Relaxed structures: AuAlSe2

In AuAlSe2, every Al atom was replaced by Ga or In. Each began in the structure of AuAlSe2, and the atoms and the lattice relaxed within its symmetry.

AuAlSe2 (R-3m), relaxed in r2SCAN (our DFT code):
{"group": "R-3m", "cell": {"a": 3.752, "c": 22.542}, "sites": [["Al", "3b", 0, 0, 0.5], ["Au", "3a", 0, 0, 0], ["Se", "6c", 0, 0, 0.1071]]}

AuAlSe2 (R-3m), relaxed in PBEsol (our DFT code):
{"group": "R-3m", "cell": {"a": 3.732, "c": 22.446}, "sites": [["Al", "3b", 0, 0, 0.5], ["Au", "3a", 0, 0, 0], ["Se", "6c", 0, 0, 0.1069]]}

AuAlSe2 (started in R-3m), relaxed in LDA (VASP):
{"group": "C2/m", "cell": {"a": 6.402, "b": 3.696, "c": 7.749, "beta": 105.97}, "sites": [["Al", "2d", 0, 0.5, 0.5], ["Au", "2a", 0, 0, 0], ["Se", "4i", 0.1068, 0, 0.3202]]}

AuAlSe2 (started in R-3m), relaxed in vdW-DF2 (VASP):
{"group": "C2/m", "cell": {"a": 6.746, "b": 3.894, "c": 8.083, "beta": 106.14}, "sites": [["Al", "2d", 0, 0.5, 0.5], ["Au", "2a", 0, 0, 0], ["Se", "4i", 0.108, 0, 0.3238]]}

AuAlSe2 (R-3m), relaxed in r2SCAN+SOC (our DFT code):
{"group": "R-3m", "cell": {"a": 3.752, "c": 22.505}, "sites": [["Al", "3b", 0, 0, 0.5], ["Au", "3a", 0, 0, 0], ["Se", "6c", 0, 0, 0.107]]}

AuAlSe2 (R-3m), relaxed in B1WC (VASP):
{"group": "R-3m", "cell": {"a": 3.716, "c": 22.409}, "sites": [["Al", "3b", 0, 0, 0.5], ["Au", "3a", 0, 0, 0], ["Se", "6c", 0, 0, 0.107]]}

AuAlSe2 (started in R-3m), relaxed in rev-vdW-DF2 (CP2K):
{"group": "C2/m", "cell": {"a": 6.53, "b": 3.769, "c": 7.918, "beta": 105.91}, "sites": [["Al", "2d", 0, 0.5, 0.5], ["Au", "2a", 0, 0, 0], ["Se", "4i", 0.1074, 0, 0.3218]]}

AuGaSe2 (R-3m), unstable to distortion according to a learned potential, relaxed in r2SCAN (our DFT code):
{"group": "R-3m", "cell": {"a": 3.81, "c": 22.62}, "sites": [["Au", "3a", 0, 0, 0], ["Ga", "3b", 0, 0, 0.5], ["Se", "6c", 0, 0, 0.1064]]}

AuGaSe2 (R-3m), unstable to distortion according to a learned potential, relaxed in PBEsol (our DFT code):
{"group": "R-3m", "cell": {"a": 3.79, "c": 22.506}, "sites": [["Au", "3a", 0, 0, 0], ["Ga", "3b", 0, 0, 0.5], ["Se", "6c", 0, 0, 0.1064]]}

AuGaSe2 (started in R-3m), unstable to distortion according to a learned potential, relaxed in LDA (VASP):
{"group": "C2/m", "cell": {"a": 6.482, "b": 3.744, "c": 7.779, "beta": 106.21}, "sites": [["Au", "2a", 0, 0, 0], ["Ga", "2d", 0, 0.5, 0.5], ["Se", "4i", 0.1059, 0, 0.3187]]}

AuGaSe2 (R-3m), unstable to distortion according to a learned potential, relaxed in B1WC (VASP):
{"group": "R-3m", "cell": {"a": 3.768, "c": 22.463}, "sites": [["Au", "3a", 0, 0, 0], ["Ga", "3b", 0, 0, 0.5], ["Se", "6c", 0, 0, 0.1065]]}

AuInSe2 (R-3m), relaxed in r2SCAN (our DFT code):
{"group": "R-3m", "cell": {"a": 4.074, "c": 23.023}, "sites": [["Au", "3a", 0, 0, 0], ["In", "3b", 0, 0, 0.5], ["Se", "6c", 0, 0, 0.1043]]}

AuInSe2 (R-3m), relaxed in PBEsol (our DFT code):
{"group": "R-3m", "cell": {"a": 4.063, "c": 22.86}, "sites": [["Au", "3a", 0, 0, 0], ["In", "3b", 0, 0, 0.5], ["Se", "6c", 0, 0, 0.1044]]}

AuInSe2 (started in R-3m), relaxed in rev-vdW-DF2 (CP2K):
{"group": "C2/m", "cell": {"a": 7.119, "b": 4.111, "c": 8.138, "beta": 106.96}, "sites": [["Au", "2a", 0, 0, 0], ["In", "2d", 0, 0.5, 0.5], ["Se", "4i", 0.1044, 0, 0.3131]]}

AuGaSe2 (C2/m), held on the lattice of AuAlSe2, relaxed in r2SCAN (our DFT code):
{"group": "C2/m", "cell": {"a": 6.5, "b": 3.752, "c": 7.819, "beta": 106.07}, "sites": [["Au", "2a", 0, 0, 0], ["Ga", "2d", 0, 0.5, 0.5], ["Se", "4i", 0.1063, 0, 0.3186]]}

AuGaSe2 (C2/m), held on the lattice of AuAlSe2, relaxed in PBEsol (our DFT code):
{"group": "C2/m", "cell": {"a": 6.464, "b": 3.731, "c": 7.785, "beta": 106.05}, "sites": [["Au", "2a", 0, 0, 0], ["Ga", "2d", 0, 0.5, 0.5], ["Se", "4i", 0.1062, 0, 0.3183]]}

AuGaSe2 (C2/m), held on the lattice of AuAlSe2, relaxed in LDA (VASP):
{"group": "C2/m", "cell": {"a": 6.403, "b": 3.696, "c": 7.749, "beta": 105.96}, "sites": [["Au", "2a", 0, 0, 0], ["Ga", "2d", 0, 0.5, 0.5], ["Se", "4i", 0.1061, 0, 0.3181]]}

AuGaSe2 (C2/m), held on the lattice of AuAlSe2, relaxed in vdW-DF2 (VASP):
{"group": "C2/m", "cell": {"a": 6.747, "b": 3.894, "c": 8.082, "beta": 106.12}, "sites": [["Au", "2a", 0, 0, 0], ["Ga", "2d", 0, 0.5, 0.5], ["Se", "4i", 0.1063, 0, 0.3187]]}

AuGaSe2 (C2/m), held on the lattice of AuAlSe2, relaxed in HSE06 (our DFT code):
{"group": "C2/m", "cell": {"a": 6.518, "b": 3.761, "c": 7.816, "beta": 106.21}, "sites": [["Au", "2a", 0, 0, 0], ["Ga", "2d", 0, 0.5, 0.5], ["Se", "4i", 0.1063, 0, 0.3196]]}

AuGaSe2 (C2/m), held on the lattice of AuAlSe2, relaxed in rev-vdW-DF2 (CP2K):
{"group": "C2/m", "cell": {"a": 6.53, "b": 3.769, "c": 7.917, "beta": 105.9}, "sites": [["Au", "2a", 0, 0, 0], ["Ga", "2d", 0, 0.5, 0.5], ["Se", "4i", 0.1063, 0, 0.3183]]}
